Crystal record: NbMo4SSe9 (Cm)

The starting structure is that of MoSe2 (R3m), with 1/5 of the Mo replaced by Nb and 1/10 of the Se replaced by S in one ordered arrangement.

How was it computed?
The geometry is from r2SCAN+D3(BJ) (our DFT code, 500 eV cutoff) under symmetry constraints. Single-point runs followed with the hybrid HSE06+D3(BJ) (our DFT code) and the hybrid HSE12s (our DFT code). Values from rVV10 (our DFT code) follow a separate relaxation.

Computing times, on virtual CPUs of a shared AMD EPYC server
Method | k-points | One run
r2SCAN+D3(BJ) (our DFT code) | 6×6×5 | 2.9 min on 2 CPUs
r2SCAN+D3(BJ) (VASP) | 6×6×5 | not given
rVV10 (our DFT code) | 6×6×5 | 2 min on 2 CPUs
r2SCAN (our DFT code) | 6×6×5 | 1.7 min on 2 CPUs
mTASK (VASP) | 6×6×5 | not given
HSE06+D3(BJ) (our DFT code) | 6×6×5 | 2.1 min on 16 CPUs
HSE12s (our DFT code) | 6×6×5 | 1.9 min on 16 CPUs
One run is the wall time to compute the 15-atom cell from scratch, at fixed geometry with those k-points, plus any analysis of its bands, orbitals and charges, which differs between methods.

The formation energy's elemental references include the S8 molecule. HSE06+D3(BJ) tends to make a metal's bands too wide and its moments too large, so a GGA is often nearer to measurement. HSE12s tends to make a metal's bands too wide and its moments too large, so a GGA is often nearer to measurement. HSE12s is a refit of the screened hybrid HSE06, with more exact exchange of half the range. The density of states is a broadened average over interpolated bands, and can be 20% or more from the value at the Fermi level itself.

What does the calculation predict?
Property | r2SCAN+D3(BJ) | HSE06+D3(BJ) | rVV10 | HSE12s
Formation energy (eV/atom) | −0.827 | n/a | −0.672 | n/a
Volume per atom (Å³) | 20.28 | n/a | 21.15 | n/a
Density of states within 0.4 eV of E_F (states/eV per atom) | 0.34 | 0.27 | 0.40 | 0.28

It has no band gap in r2SCAN+D3(BJ), and the states at the Fermi level are mainly Mo d and Se p. It has none in HSE06+D3(BJ) or HSE12s either.

Where are the atoms?
The crystal is monoclinic, Cm (No. 8), with a = 5.776 Å, b = 16.642 Å, c = 6.610 Å, β = 106.7°. Its sites are S 2a (0.754, 0, 0.237); Se 2a (0.588, 0, 0.733), 4b (0.080, 0.1018, 0.741), 4b (0.251, 0.1011, 0.263), 4b (0.079, 0.3006, 0.744), 4b (0.250, 0.3014, 0.261); Nb 2a (0.342, 0, 0.001); Mo 4b (0.333, 0.4006, 0.001), 4b (0.331, 0.2013, 0.002).